Relaxed structures: In3P2As

In In3P2As, a fraction x of the In atoms was replaced by Al. Every composition used one cell of 12 atoms with 6 of these sites, and the atoms and the lattice relaxed.

In3P2As (Cm), relaxed in PBE (GPAW):
{"group": "Cm", "cell": {"a": 22.108, "b": 4.26, "c": 7.373, "beta": 109.43}, "sites": [["As", "2a", 0.0423, 0, 0.3735], ["As", "2a", 0.3745, 0, 0.375], ["In", "2a", 0.0015, 0.5, 0.5092], ["In", "2a", 0.1673, 0.5, 0.0008], ["In", "2a", 0.1692, 0, 0.5025], ["In", "2a", 0.331, 0.5, 0.5029], ["In", "2a", 0.3326, 0, 0.9935], ["In", "2a", 0.4986, 0.5, 0.9914], ["P", "2a", 0.0426, 0.5, 0.8784], ["P", "2a", 0.2079, 0.5, 0.3745], ["P", "2a", 0.2083, 0, 0.8752], ["P", "2a", 0.3742, 0.5, 0.8731]]}

AlIn2P2As (Cm), relaxed in PBE (GPAW):
{"group": "Cm", "cell": {"a": 21.569, "b": 4.144, "c": 7.194, "beta": 109.47}, "sites": [["Al", "2a", 0.0002, 0, 0.9947], ["Al", "2a", 0.1681, 0, 0.5008], ["As", "2a", 0.0468, 0, 0.3623], ["As", "2a", 0.3739, 0, 0.3722], ["In", "2a", 0.0031, 0.5, 0.5077], ["In", "2a", 0.1653, 0.5, 0.0022], ["In", "2a", 0.3302, 0.5, 0.5079], ["In", "2a", 0.3328, 0, 0.9877], ["P", "2a", 0.0378, 0.5, 0.8872], ["P", "2a", 0.2041, 0.5, 0.3883], ["P", "2a", 0.2055, 0, 0.8566], ["P", "2a", 0.3822, 0.5, 0.8823]]}

Al2InP2As (Cm), relaxed in PBE (GPAW):
{"group": "Cm", "cell": {"a": 21.043, "b": 4.043, "c": 7.014, "beta": 109.45}, "sites": [["Al", "2a", 0.0018, 0.5, 0.506], ["Al", "2a", 0.1678, 0, 0.5033], ["Al", "2a", 0.3344, 0, 0.9919], ["Al", "2a", 0.4981, 0.5, 0.9962], ["As", "2a", 0.0432, 0, 0.3771], ["As", "2a", 0.3783, 0, 0.3619], ["In", "2a", 0.1656, 0.5, 0.9961], ["In", "2a", 0.332, 0.5, 0.5072], ["P", "2a", 0.0348, 0.5, 0.8693], ["P", "2a", 0.2035, 0.5, 0.3842], ["P", "2a", 0.2134, 0, 0.8641], ["P", "2a", 0.3773, 0.5, 0.8927]]}

Al3P2As (Cm), relaxed in PBE (GPAW):
{"group": "Cm", "cell": {"a": 20.512, "b": 3.951, "c": 6.839, "beta": 109.44}, "sites": [["Al", "2a", 0.0014, 0.5, 0.5094], ["Al", "2a", 0.1673, 0.5, 0.0007], ["Al", "2a", 0.1694, 0, 0.5027], ["Al", "2a", 0.3309, 0.5, 0.5036], ["Al", "2a", 0.3324, 0, 0.9928], ["Al", "2a", 0.4986, 0.5, 0.991], ["As", "2a", 0.0424, 0, 0.3736], ["As", "2a", 0.3744, 0, 0.3751], ["P", "2a", 0.0426, 0.5, 0.8783], ["P", "2a", 0.208, 0.5, 0.3745], ["P", "2a", 0.2083, 0, 0.8752], ["P", "2a", 0.3742, 0.5, 0.8732]]}
